Crystal record: Cd7Se6Te (C2/m)

This crystal was modelled from Ge7Se6Te (C2/m; itself made from GeSe by substitution) by replacing Ge by Cd.

r2SCAN: meta-GGA DFT (VASP), gave the structure
PBEsol: plane-wave DFT (VASP), relaxed for itself
PET-OMat-S: machine-learned potential, relaxed for itself
mTASK: meta-GGA DFT (VASP), at the r2SCAN geometry

Computing times, on virtual CPUs of a shared AMD EPYC server
Method | k-points | One run
r2SCAN (VASP) | 7×7×3 | 3.7 min on 12 CPUs
PBEsol (VASP) | 7×7×3 | 3.3 min on 6 CPUs
mTASK (VASP) | 7×7×3 | 3.6 min on 8 CPUs
HSE06 (VASP) | 4×4×2 | 42 min on 16 CPUs
PET-OMat-S | n/a | under 1 s on 1 CPU
One run is the wall time to compute the 14-atom cell from scratch, at fixed geometry with those k-points, plus any analysis of its bands, orbitals and charges, which differs between methods.

A machine-learned potential finds that this structure, once disturbed, distorts and gains at least 6 meV per atom. mTASK is a more strongly nonlocal form of the meta-GGA TASK, made for the gaps of low-dimensional materials. The density of states is a broadened average over interpolated bands, and can be 20% or more from the value at the Fermi level itself.

Property | Method and value
Formation energy (eV/atom) | r2SCAN gives −0.602, PBEsol gives −0.433, PET-OMat-S gives −0.449
Volume per atom (Å³) | r2SCAN gives 23.87, PBEsol gives 23.12, PET-OMat-S gives 24.53
Density of states within 0.4 eV of E_F (states/eV per atom) | r2SCAN gives 0.16, PBEsol gives 0.26, mTASK gives 0.07

It has no band gap in r2SCAN, and the states at the Fermi level are mainly Se p and Te p.

At 0 K, PET-OMat-S finds it unstable, with imaginary vibration at the zone centre (down to 40i cm⁻¹).

data_Cd7Se6Te
_symmetry_space_group_name_H-M 'C2/m'
_symmetry_Int_Tables_number 12
_cell_length_a 17.764
_cell_length_b 4.058
_cell_length_c 9.999
_cell_angle_alpha 90
_cell_angle_beta 111.99
_cell_angle_gamma 90
loop_
_atom_site_label
_atom_site_fract_x
_atom_site_fract_y
_atom_site_fract_z
Cd1 0.3537 0 0.0769
Cd2 0.0759 0 0.2337
Cd3 0.2167 0 0.6504
Cd4 0 0.5 0.5
Se1 0.3533 0 0.5691
Se2 0.0715 0 0.7063
Se3 0.2159 0 0.1412
Te1 0 0.5 0